Relaxed structures: V3Pd2Pt

A uniaxial stress strained V3Pd2Pt along [110]. Positive strain is tensile. The atoms and the rest of the lattice relaxed, so that the only stress is the imposed one.

V3Pd2Pt (P4/mmm), relaxed in mBEEF (VASP) (doubtful: the pseudopotential, basis or grid may have caused an error):
{"group": "P4/mmm", "cell": {"a": 2.647, "c": 11.662}, "sites": [["Pd", "2h", 0.5, 0.5, 0.1669], ["Pt", "1d", 0.5, 0.5, 0.5], ["V", "1a", 0, 0, 0], ["V", "2g", 0, 0, 0.3341]]}

V3Pd2Pt (P4/mmm), +0.8% uniaxial strain along [110], relaxed in r2SCAN (our DFT code):
{"group": "Cmmm", "cell": {"a": 3.762, "b": 3.81, "c": 11.676}, "sites": [["Pd", "4l", 0, 0.5, 0.1667], ["Pt", "2c", 0, 0.5, 0.5], ["V", "2a", 0, 0, 0], ["V", "4k", 0, 0, 0.3338]]}

V3Pd2Pt (P4/mmm), +0.8% uniaxial strain along [110], relaxed in PBEsol (our DFT code):
{"group": "Cmmm", "cell": {"a": 3.742, "b": 3.789, "c": 11.594}, "sites": [["Pd", "4l", 0, 0.5, 0.1666], ["Pt", "2c", 0, 0.5, 0.5], ["V", "2a", 0, 0, 0], ["V", "4k", 0, 0, 0.3335]]}

V3Pd2Pt (P4/mmm), +0.8% uniaxial strain along [110], relaxed in mBEEF (VASP) (doubtful: the reference from which the result counts may be unsound):
{"group": "Cmmm", "cell": {"a": 3.735, "b": 3.773, "c": 11.642}, "sites": [["Pd", "4l", 0, 0.5, 0.1668], ["Pt", "2c", 0, 0.5, 0.5], ["V", "2a", 0, 0, 0], ["V", "4k", 0, 0, 0.3338]]}

V3Pd2Pt (P4/mmm), +0.8% uniaxial strain along [110], relaxed in HSE06 (our DFT code):
{"group": "Cmmm", "cell": {"a": 3.732, "b": 3.783, "c": 11.719}, "sites": [["Pd", "4l", 0, 0.5, 0.1665], ["Pt", "2c", 0, 0.5, 0.5], ["V", "2a", 0, 0, 0], ["V", "4k", 0, 0, 0.3343]]}

V3Pd2Pt (P4/mmm), +1.6% uniaxial strain along [110], relaxed in r2SCAN (our DFT code):
{"group": "Cmmm", "cell": {"a": 3.744, "b": 3.841, "c": 11.665}, "sites": [["Pd", "4l", 0, 0.5, 0.1667], ["Pt", "2c", 0, 0.5, 0.5], ["V", "2a", 0, 0, 0], ["V", "4k", 0, 0, 0.3337]]}

V3Pd2Pt (P4/mmm), +1.6% uniaxial strain along [110], relaxed in PBEsol (our DFT code):
{"group": "Cmmm", "cell": {"a": 3.725, "b": 3.82, "c": 11.581}, "sites": [["Pd", "4l", 0, 0.5, 0.1666], ["Pt", "2c", 0, 0.5, 0.5], ["V", "2a", 0, 0, 0], ["V", "4k", 0, 0, 0.3335]]}

V3Pd2Pt (P4/mmm), +1.6% uniaxial strain along [110], relaxed in mBEEF (VASP) (doubtful: the reference from which the result counts may be unsound):
{"group": "Cmmm", "cell": {"a": 3.717, "b": 3.803, "c": 11.631}, "sites": [["Pd", "4l", 0, 0.5, 0.1668], ["Pt", "2c", 0, 0.5, 0.5], ["V", "2a", 0, 0, 0], ["V", "4k", 0, 0, 0.3339]]}

V3Pd2Pt (P4/mmm), +1.6% uniaxial strain along [110], relaxed in HSE06 (our DFT code):
{"group": "Cmmm", "cell": {"a": 3.712, "b": 3.813, "c": 11.714}, "sites": [["Pd", "4l", 0, 0.5, 0.1665], ["Pt", "2c", 0, 0.5, 0.5], ["V", "2a", 0, 0, 0], ["V", "4k", 0, 0, 0.3343]]}

V3Pd2Pt (P4/mmm), +2.4% uniaxial strain along [110], relaxed in r2SCAN (our DFT code):
{"group": "Cmmm", "cell": {"a": 3.725, "b": 3.871, "c": 11.656}, "sites": [["Pd", "4l", 0, 0.5, 0.1667], ["Pt", "2c", 0, 0.5, 0.5], ["V", "2a", 0, 0, 0], ["V", "4k", 0, 0, 0.3337]]}

V3Pd2Pt (P4/mmm), +2.4% uniaxial strain along [110], relaxed in PBEsol (our DFT code):
{"group": "Cmmm", "cell": {"a": 3.708, "b": 3.85, "c": 11.57}, "sites": [["Pd", "4l", 0, 0.5, 0.1666], ["Pt", "2c", 0, 0.5, 0.5], ["V", "2a", 0, 0, 0], ["V", "4k", 0, 0, 0.3335]]}

V3Pd2Pt (P4/mmm), +2.4% uniaxial strain along [110], relaxed in mBEEF (VASP) (doubtful: the reference from which the result counts may be unsound):
{"group": "Cmmm", "cell": {"a": 3.7, "b": 3.833, "c": 11.621}, "sites": [["Pd", "4l", 0, 0.5, 0.1668], ["Pt", "2c", 0, 0.5, 0.5], ["V", "2a", 0, 0, 0], ["V", "4k", 0, 0, 0.334]]}

V3Pd2Pt (P4/mmm), +2.4% uniaxial strain along [110], relaxed in HSE06 (our DFT code):
{"group": "Cmmm", "cell": {"a": 3.691, "b": 3.843, "c": 11.71}, "sites": [["Pd", "4l", 0, 0.5, 0.1665], ["Pt", "2c", 0, 0.5, 0.5], ["V", "2a", 0, 0, 0], ["V", "4k", 0, 0, 0.3343]]}

V3Pd2Pt (P4/mmm), +2.4% uniaxial strain along [110], other dimensions held, relaxed in r2SCAN (our DFT code):
{"group": "Cmmm", "cell": {"a": 3.78, "b": 3.871, "c": 11.69}, "sites": [["Pd", "4l", 0, 0.5, 0.1667], ["Pt", "2c", 0, 0.5, 0.5], ["V", "2a", 0, 0, 0], ["V", "4k", 0, 0, 0.334]]}

V3Pd2Pt (P4/mmm), +2.4% uniaxial strain along [110], other dimensions held, relaxed in PBEsol (our DFT code):
{"group": "Cmmm", "cell": {"a": 3.759, "b": 3.85, "c": 11.609}, "sites": [["Pd", "4l", 0, 0.5, 0.1667], ["Pt", "2c", 0, 0.5, 0.5], ["V", "2a", 0, 0, 0], ["V", "4k", 0, 0, 0.3337]]}

V3Pd2Pt (P4/mmm), +2.4% uniaxial strain along [110], other dimensions held, relaxed in mBEEF (VASP) (doubtful: the reference from which the result counts may be unsound):
{"group": "Cmmm", "cell": {"a": 3.743, "b": 3.833, "c": 11.661}, "sites": [["Pd", "4l", 0, 0.5, 0.1668], ["Pt", "2c", 0, 0.5, 0.5], ["V", "2a", 0, 0, 0], ["V", "4k", 0, 0, 0.334]]}

V3Pd2Pt (P4/mmm), +2.4% uniaxial strain along [110], other dimensions held, relaxed in HSE06 (our DFT code):
{"group": "Cmmm", "cell": {"a": 3.753, "b": 3.843, "c": 11.728}, "sites": [["Pd", "4l", 0, 0.5, 0.1665], ["Pt", "2c", 0, 0.5, 0.5], ["V", "2a", 0, 0, 0], ["V", "4k", 0, 0, 0.3346]]}
